Crystal record: TaMnFe (Amm2)

The starting structure is that of Fe2W (P6_3/mmc), with half of the Fe replaced by Mn and W replaced by Ta in one ordered arrangement.

PBEsol: plane-wave DFT (VASP), gave the structure
PET-OMat-S: machine-learned potential, relaxed for itself
r2SCAN: meta-GGA DFT (VASP), at the PBEsol geometry

Computing times, on virtual CPUs of a shared Intel Xeon server
Method | k-points | One run
PBEsol (VASP) | 4×8×8 | 4.2 min on 16 CPUs
r2SCAN (VASP) | 4×8×8 | 6.8 min on 8 CPUs
PET-OMat-S | n/a | under 1 s on 1 CPU
One run is the wall time to compute the 12-atom cell from scratch, at fixed geometry with those k-points, plus any analysis of its bands, orbitals and charges, which differs between methods.

The formation energy's elemental references include antiferromagnetic fcc Mn. The density of states is a broadened average over interpolated bands, and can be 20% or more from the value at the Fermi level itself. The spins were started parallel, and another order may lie lower. The k-mesh alone can make changes of about 3% in the density of states, so its trend here is hardly resolved.

The crystal is orthorhombic (Amm2). Its primitive cell in fractional coordinates:
a, b, c = 7.829, 4.693, 4.693 Å; α, β, γ = 60.26°, 90°, 90°
Mn 0.5 0.3448 0.8291
Mn 0.5 0.8288 0.8288
Mn 0 0.1688 0.1688
Mn 0.5 0.8291 0.3448
Fe 0.752 0.0005 0.0005
Fe 0.248 0.0005 0.0005
Fe 0 0.1682 0.6568
Fe 0 0.6568 0.1682
Ta 0.6862 0.3341 0.3341
Ta 0.1834 0.6671 0.6671
Ta 0.8166 0.6671 0.6671
Ta 0.3138 0.3341 0.3341

Property | Method and value
Formation energy (eV/atom) | PBEsol gives −0.280, PET-OMat-S gives −0.249
Spin moment per atom (μB) | PBEsol gives 0.02, r2SCAN gives 1.06
Volume per atom (Å³) | PBEsol gives 12.48, PET-OMat-S gives 12.88
Bulk modulus (GPa) | PET-OMat-S gives 203
Density of states within 0.4 eV of E_F (states/eV per atom) | PBEsol gives 1.28, r2SCAN gives 0.93

It has no band gap in PBEsol, and the states at the Fermi level are mainly Fe d and Mn d. PBEsol in the program GPAW has no result, as it didn't converge within the allowed steps.

At 0 K, PET-OMat-S finds no imaginary vibration in a supercell of 48 atoms.